Relaxed structures: NbMoPt4

In NbMoPt4, a fraction x of the Nb atoms was replaced by V. Every composition used one cell of 12 atoms with 2 of these sites, and the atoms and the lattice relaxed.

NbMoPt4 (Pmmm), relaxed in PBEsol (VASP):
{"group": "Pmmm", "cell": {"a": 2.765, "b": 3.943, "c": 8.357}, "sites": [["Mo", "1h", 0.5, 0.5, 0.5], ["Nb", "1a", 0, 0, 0], ["Pt", "2q", 0, 0, 0.3385], ["Pt", "2t", 0.5, 0.5, 0.1662]]}

NbMoPt4 (Pmmm), relaxed in r2SCAN-L (VASP):
{"group": "Pmmm", "cell": {"a": 2.804, "b": 3.981, "c": 8.465}, "sites": [["Mo", "1h", 0.5, 0.5, 0.5], ["Nb", "1a", 0, 0, 0], ["Pt", "2q", 0, 0, 0.3387], ["Pt", "2t", 0.5, 0.5, 0.166]]}

NbVMo2Pt8 (Fmmm), relaxed in PBEsol (VASP):
{"group": "Fmmm", "cell": {"a": 5.482, "b": 7.833, "c": 16.61}, "sites": [["Mo", "8f", 0.25, 0.25, 0.25], ["Nb", "4b", 0, 0, 0.5], ["Pt", "8i", 0, 0, 0.1669], ["Pt", "8i", 0, 0, 0.3301], ["Pt", "16j", 0.25, 0.25, 0.0817], ["V", "4a", 0, 0, 0]]}

NbVMo2Pt8 (Fmmm), relaxed in r2SCAN-L (VASP):
{"group": "Fmmm", "cell": {"a": 5.555, "b": 7.911, "c": 16.827}, "sites": [["Mo", "8f", 0.25, 0.25, 0.25], ["Nb", "4b", 0, 0, 0.5], ["Pt", "8i", 0, 0, 0.167], ["Pt", "8i", 0, 0, 0.33], ["Pt", "16j", 0.25, 0.25, 0.0815], ["V", "4a", 0, 0, 0]]}

VMoPt4 (Pmmm), relaxed in PBEsol (VASP):
{"group": "Pmmm", "cell": {"a": 2.723, "b": 3.876, "c": 8.259}, "sites": [["Mo", "1h", 0.5, 0.5, 0.5], ["Pt", "2q", 0, 0, 0.3351], ["Pt", "2t", 0.5, 0.5, 0.1604], ["V", "1a", 0, 0, 0]]}

VMoPt4 (Pmmm), relaxed in r2SCAN-L (VASP):
{"group": "Pmmm", "cell": {"a": 2.758, "b": 3.915, "c": 8.369}, "sites": [["Mo", "1h", 0.5, 0.5, 0.5], ["Pt", "2q", 0, 0, 0.3354], ["Pt", "2t", 0.5, 0.5, 0.1601], ["V", "1a", 0, 0, 0]]}
